Relaxed structures: Ag2Te2O7

In Ag2Te2O7, a fraction x of the Ag atoms was replaced by Na. Every composition used one cell of 22 atoms with 4 of these sites, and the atoms and the lattice relaxed.

NaAg3Te4O14 (C2/m), relaxed in PBEsol (VASP):
{"group": "C2/m", "cell": {"a": 12.604, "b": 7.31, "c": 7.634, "beta": 126.55}, "sites": [["Ag", "2d", 0, 0.5, 0.5], ["Ag", "4f", 0.25, 0.25, 0.5], ["Na", "2a", 0, 0, 0], ["O", "4i", 0.0821, 0.5, 0.3052], ["O", "4i", 0.1008, 0, 0.3892], ["O", "4i", 0.2434, 0, 0.0842], ["O", "8j", 0.1119, 0.2095, 0.693], ["O", "8j", 0.1225, 0.2953, 0.0584], ["Te", "2b", 0, 0.5, 0], ["Te", "2c", 0, 0, 0.5], ["Te", "4e", 0.25, 0.25, 0]]}

NaAgTe2O7 (Imma), relaxed in PBEsol (VASP):
{"group": "Imma", "cell": {"a": 7.277, "b": 10.003, "c": 7.739}, "sites": [["Ag", "4c", 0.25, 0.25, 0.25], ["Na", "4a", 0, 0, 0], ["O", "4e", 0, 0.25, 0.8406], ["O", "8h", 0, 0.0955, 0.2885], ["O", "16j", 0.2087, 0.1156, 0.5755], ["Te", "4b", 0, 0, 0.5], ["Te", "4d", 0.25, 0.25, 0.75]]}

Na3AgTe4O14 (C2/m), relaxed in PBEsol (VASP):
{"group": "C2/m", "cell": {"a": 10.466, "b": 10.109, "c": 7.282, "beta": 133.53}, "sites": [["Ag", "2c", 0, 0, 0.5], ["Na", "2a", 0, 0, 0], ["Na", "4e", 0.25, 0.25, 0], ["O", "4i", 0.0922, 0.5, 0.8414], ["O", "8j", 0.0333, 0.1634, 0.2899], ["O", "8j", 0.1772, 0.3672, 0.2184], ["O", "8j", 0.182, 0.37, 0.6401], ["Te", "2b", 0, 0.5, 0], ["Te", "2d", 0, 0.5, 0.5], ["Te", "4f", 0.25, 0.25, 0.5]]}

Na2Te2O7 (Imma), relaxed in r2SCAN (VASP):
{"group": "Imma", "cell": {"a": 7.236, "b": 10.107, "c": 7.449}, "sites": [["Na", "4a", 0, 0, 0], ["Na", "4c", 0.25, 0.25, 0.25], ["O", "4e", 0, 0.25, 0.8406], ["O", "8h", 0, 0.0817, 0.2811], ["O", "16j", 0.2068, 0.1207, 0.5688], ["Te", "4b", 0, 0, 0.5], ["Te", "4d", 0.25, 0.25, 0.75]]}

Na2Te2O7 (Imma), relaxed in PBEsol (VASP):
{"group": "Imma", "cell": {"a": 7.29, "b": 10.168, "c": 7.498}, "sites": [["Na", "4a", 0, 0, 0], ["Na", "4c", 0.25, 0.25, 0.25], ["O", "4e", 0, 0.25, 0.8432], ["O", "8h", 0, 0.0819, 0.2809], ["O", "16j", 0.2082, 0.1207, 0.567], ["Te", "4b", 0, 0, 0.5], ["Te", "4d", 0.25, 0.25, 0.75]]}
